Orthorhombic Cd2InN from first principles

This crystal was derived from Zn2InN (Cmcm; itself made from Ca2InN by substitution) by replacing Zn by Cd.

How was it computed?
VASP relaxed the cell in PBE, with PBE PAW potentials (N, Cd, In_d), a 520 eV cutoff, Gaussian smearing of 0.1 eV.

Computing times, on virtual CPUs of a shared server
Method | k-points | One run
PBE (VASP) | 11×10×11 | 2.7 min on 8 CPUs
One run is the wall time to compute the 8-atom cell from scratch, at fixed geometry with those k-points, plus any analysis of its bands, orbitals and charges, which differs between methods.

A machine-learned potential finds that this structure, once disturbed, distorts and gains at least 39 meV per atom. Relaxed with PBE (Quantum ESPRESSO) in place of PBE (VASP), this cell has proportions that differ by 5%, so its geometry is uncertain. The density of states is a broadened average over interpolated bands, and can be 20% or more from the value at the Fermi level itself.

Where are the atoms?
The crystal is orthorhombic (Cmcm). Its primitive cell in extended XYZ format, in Å:
8
Lattice="3.5877 0 0 0 0 4.2562 1.7938 -11.0278 0" pbc="T T T"
N 3.588 -4.249 1.064
N 1.794 -6.779 3.192
Cd 1.794 -6.162 1.064
Cd 3.588 -4.866 3.192
Cd 1.794 -2.739 1.064
Cd 3.588 -8.288 3.192
In 1.794 -9.907 1.064
In 3.588 -1.121 3.192

What does the calculation predict?
Property | PBE
Formation energy (eV/atom) | 0.437
Volume per atom (Å³) | 21.05
Density of states at E_F (states/eV per atom) | 0.26

It has no band gap in PBE. In Quantum ESPRESSO, PBE gives a volume per atom of 20.53 Å³. The machine-learned potential PET-MAD-S 1.6 has no result, as it relaxes the crystal to another structure.

What is known of its stability?
In PBE it is unstable against its elements.